Relaxed structures: MgV2O6

In MgV2O6, every V atom was replaced by Nb, Ta or Bi. Each began in the structure of MgV2O6, and the atoms and the lattice relaxed within its symmetry.

MgV2O6 (C2/m), relaxed in HISS+SOC (our DFT code):
{"group": "C2/m", "cell": {"a": 9.85, "b": 3.496, "c": 6.882, "beta": 99.14}, "sites": [["Mg", "2b", 0, 0.5, 0], ["O", "4i", 0.1142, 0.5, 0.78], ["O", "4i", 0.1147, 0, 0.1312], ["O", "4i", 0.231, 0.5, 0.3931], ["V", "4i", 0.2467, 0, 0.3117]]}

MgNb2O6 (C2/m), unstable to distortion according to a learned potential, relaxed in PBEsol (our DFT code):
{"group": "C2/m", "cell": {"a": 9.828, "b": 3.739, "c": 6.682, "beta": 115.39}, "sites": [["Mg", "2b", 0, 0.5, 0], ["Nb", "4i", 0.1815, 0.5, 0.6441], ["O", "4i", 0.0159, 0.5, 0.7075], ["O", "4i", 0.1517, 0, 0.0968], ["O", "4i", 0.1965, 0, 0.5673]]}

MgNb2O6 (C2/m), unstable to distortion according to a learned potential, relaxed in HISS+SOC (our DFT code):
{"group": "C2/m", "cell": {"a": 9.784, "b": 3.741, "c": 6.634, "beta": 115.28}, "sites": [["Mg", "2b", 0, 0.5, 0], ["Nb", "4i", 0.1821, 0.5, 0.6439], ["O", "4i", 0.0169, 0.5, 0.7069], ["O", "4i", 0.1533, 0, 0.099], ["O", "4i", 0.198, 0, 0.5696]]}

MgTa2O6 (C2/m), unstable to distortion according to a learned potential, relaxed in PBEsol (our DFT code):
{"group": "C2/m", "cell": {"a": 9.832, "b": 3.753, "c": 6.675, "beta": 115.67}, "sites": [["Mg", "2b", 0, 0.5, 0], ["O", "4i", 0.0138, 0.5, 0.7049], ["O", "4i", 0.1521, 0, 0.0958], ["O", "4i", 0.1977, 0, 0.5676], ["Ta", "4i", 0.1805, 0.5, 0.6406]]}

MgTa2O6 (C2/m), unstable to distortion according to a learned potential, relaxed in HISS+SOC (our DFT code):
{"group": "C2/m", "cell": {"a": 9.806, "b": 3.752, "c": 6.631, "beta": 115.58}, "sites": [["Mg", "2b", 0, 0.5, 0], ["O", "4i", 0.0139, 0.5, 0.7034], ["O", "4i", 0.1535, 0, 0.0979], ["O", "4i", 0.1987, 0, 0.5688], ["Ta", "4i", 0.1807, 0.5, 0.64]]}

MgBi2O6 (C2/m), unstable to distortion according to a learned potential, relaxed in PBEsol (our DFT code):
{"group": "C2/m", "cell": {"a": 10.772, "b": 3.594, "c": 6.631, "beta": 96.37}, "sites": [["Bi", "4i", 0.2228, 0.5, 0.7382], ["Mg", "2b", 0, 0.5, 0], ["O", "4i", 0.0404, 0.5, 0.7171], ["O", "4i", 0.1401, 0, 0.0216], ["O", "4i", 0.21, 0.5, 0.3749]]}

MgBi2O6 (C2/m), unstable to distortion according to a learned potential, relaxed in AM05 (SIESTA):
{"group": "C2/m", "cell": {"a": 10.872, "b": 3.538, "c": 6.684, "beta": 96.77}, "sites": [["Bi", "4i", 0.2193, 0.5, 0.744], ["Mg", "2b", 0, 0.5, 0], ["O", "4i", 0.0337, 0.5, 0.7119], ["O", "4i", 0.1422, 0, 0.0049], ["O", "4i", 0.1995, 0.5, 0.3698]]}

MgNb2O6 (C2/m), held on the lattice of MgV2O6, relaxed in PBEsol (our DFT code):
{"group": "C2/m", "cell": {"a": 9.892, "b": 3.464, "c": 6.994, "beta": 98.16}, "sites": [["Mg", "2b", 0, 0.5, 0], ["Nb", "4i", 0.2448, 0.5, 0.7059], ["O", "4i", 0.0741, 0.5, 0.7528], ["O", "4i", 0.1343, 0, 0.0738], ["O", "4i", 0.2072, 0.5, 0.3878]]}

MgNb2O6 (C2/m), held on the lattice of MgV2O6, relaxed in HISS+SOC (our DFT code):
{"group": "C2/m", "cell": {"a": 9.853, "b": 3.496, "c": 6.882, "beta": 99.12}, "sites": [["Mg", "2b", 0, 0.5, 0], ["Nb", "4i", 0.2393, 0.5, 0.705], ["O", "4i", 0.0699, 0.5, 0.7494], ["O", "4i", 0.1366, 0, 0.0747], ["O", "4i", 0.2187, 0.5, 0.3861]]}
